Crystal record: Lu4NiGa12 (Im-3m)

The starting structure is Materials Project mp-1106196.

VASP relaxed the atoms and the lattice in PBE, with PBE PAW potentials (Ni_pv, Ga_d, Lu_3), a 520 eV cutoff, Gaussian smearing of 0.1 eV and 5×5×5 k-points along the computed cell's own vectors. The spins are collinear and spin–orbit coupling is left out, so no moment has an orbital part. An atom's moment is the part within a sphere round it, so the atoms' moments needn't add up to the cell's.

Computing times, on virtual CPUs of a shared server
Method | k-points | Work | Runs | Total CPU time
PBE (VASP) | 5×5×5 | 1 cell of 17 atoms, relaxed | 2 | 50 min
A total includes any relaxation, mostly from another method's geometry, and further runs for band edges, spin states, other properties or references, whose cells and meshes can differ.

The PBE formation energy is against the pure elements, each relaxed by the same method, and has no fitted corrections. In a test on known compounds, such values lay typically 0.05 eV per atom from measured enthalpies, and over 0.18 in one case of ten. It doesn't show whether the crystal is stable against other compounds.

Net spin moment of the 17-atom cell: PBE gives 0.00 μB
Formation energy: PBE gives −0.509 eV/atom
Volume: PBE gives 18.07 Å³ per atom

In PBE the state given has no atom with a moment of 0.1 μB or more, and no gap or one of under 0.1 eV. Its spins started with sizes of 1.5 μB on Ni. The crystal was relaxed from a start with parallel spins. No antiparallel start was tried, and one might keep its moments. The relaxation kept the symmetry of the atoms and their starting spins. Any distortions of under 0.02 Å were then averaged out.

The crystal is cubic, Im-3m (No. 229), with a = 8.500 Å. These and the sites are of the conventional cell, and the computed one has 17 atoms.

Element | Site | Position | Spin moment in PBE (μB)
Ni | 2a | 0, 0, 0 | 0.00
Ga | 12d | 0, 1/4, 1/2 | 0.00
Ga | 12e | 0, 0, 0.2864 | 0.00
Lu | 8c | 1/4, 1/4, 1/4 | 0.00